Relaxed structures: Nb3Sb

A uniaxial stress strained Nb3Sb along [001]. Positive strain is tensile. The atoms and the rest of the lattice relaxed, so that the only stress is the imposed one.

Nb3Sb (Pm-3n), relaxed in PBE (VASP):
{"group": "Pm-3n", "cell": {"a": 5.311}, "sites": [["Nb", "6c", 0, 0.5, 0.25], ["Sb", "2a", 0, 0, 0]]}

Nb3Sb (Pm-3n), -1.2% uniaxial strain along [001], relaxed in PBEsol (our DFT code):
{"group": "P4_2/mmc", "cell": {"a": 5.254, "c": 5.174}, "sites": [["Nb", "2e", 0, 0, 0.25], ["Nb", "4k", 0.2508, 0.5, 0.5], ["Sb", "2c", 0, 0.5, 0]]}

Nb3Sb (Pm-3n), -1.2% uniaxial strain along [001], relaxed in PBE (VASP):
{"group": "P4_2/mmc", "cell": {"a": 5.327, "c": 5.247}, "sites": [["Nb", "2e", 0, 0, 0.25], ["Nb", "4k", 0.2507, 0.5, 0.5], ["Sb", "2c", 0, 0.5, 0]]}

Nb3Sb (Pm-3n), -1.2% uniaxial strain along [001], relaxed in r2SCAN (our DFT code):
{"group": "P4_2/mmc", "cell": {"a": 5.297, "c": 5.218}, "sites": [["Nb", "2e", 0, 0, 0.25], ["Nb", "4k", 0.2508, 0.5, 0.5], ["Sb", "2c", 0, 0.5, 0]]}

Nb3Sb (Pm-3n), -2.4% uniaxial strain along [001], relaxed in PBEsol (our DFT code):
{"group": "P4_2/mmc", "cell": {"a": 5.271, "c": 5.111}, "sites": [["Nb", "2e", 0, 0, 0.25], ["Nb", "4k", 0.2516, 0.5, 0.5], ["Sb", "2c", 0, 0.5, 0]]}

Nb3Sb (Pm-3n), -2.4% uniaxial strain along [001], relaxed in PBE (VASP):
{"group": "P4_2/mmc", "cell": {"a": 5.344, "c": 5.183}, "sites": [["Nb", "2e", 0, 0, 0.25], ["Nb", "4k", 0.2514, 0.5, 0.5], ["Sb", "2c", 0, 0.5, 0]]}

Nb3Sb (Pm-3n), -2.4% uniaxial strain along [001], relaxed in r2SCAN (our DFT code):
{"group": "P4_2/mmc", "cell": {"a": 5.314, "c": 5.154}, "sites": [["Nb", "2e", 0, 0, 0.25], ["Nb", "4k", 0.2515, 0.5, 0.5], ["Sb", "2c", 0, 0.5, 0]]}

Nb3Sb (Pm-3n), -3.6% uniaxial strain along [001], relaxed in PBEsol (our DFT code):
{"group": "P4_2/mmc", "cell": {"a": 5.288, "c": 5.048}, "sites": [["Nb", "2e", 0, 0, 0.25], ["Nb", "4k", 0.2524, 0.5, 0.5], ["Sb", "2c", 0, 0.5, 0]]}

Nb3Sb (Pm-3n), -3.6% uniaxial strain along [001], relaxed in PBE (VASP):
{"group": "P4_2/mmc", "cell": {"a": 5.361, "c": 5.119}, "sites": [["Nb", "2e", 0, 0, 0.25], ["Nb", "4k", 0.2521, 0.5, 0.5], ["Sb", "2c", 0, 0.5, 0]]}

Nb3Sb (Pm-3n), -3.6% uniaxial strain along [001], relaxed in r2SCAN (our DFT code):
{"group": "P4_2/mmc", "cell": {"a": 5.33, "c": 5.091}, "sites": [["Nb", "2e", 0, 0, 0.25], ["Nb", "4k", 0.2523, 0.5, 0.5], ["Sb", "2c", 0, 0.5, 0]]}

Nb3Sb (Pm-3n), -3.6% uniaxial strain along [001], other dimensions held, relaxed in PBEsol (our DFT code):
{"group": "P4_2/mmc", "cell": {"a": 5.237, "c": 5.048}, "sites": [["Nb", "2e", 0, 0, 0.25], ["Nb", "4k", 0.2519, 0.5, 0.5], ["Sb", "2c", 0, 0.5, 0]]}

Nb3Sb (Pm-3n), -3.6% uniaxial strain along [001], other dimensions held, relaxed in PBE (VASP):
{"group": "P4_2/mmc", "cell": {"a": 5.31, "c": 5.119}, "sites": [["Nb", "2e", 0, 0, 0.25], ["Nb", "4k", 0.2517, 0.5, 0.5], ["Sb", "2c", 0, 0.5, 0]]}

Nb3Sb (Pm-3n), -3.6% uniaxial strain along [001], other dimensions held, relaxed in r2SCAN (our DFT code):
{"group": "P4_2/mmc", "cell": {"a": 5.281, "c": 5.091}, "sites": [["Nb", "2e", 0, 0, 0.25], ["Nb", "4k", 0.2518, 0.5, 0.5], ["Sb", "2c", 0, 0.5, 0]]}
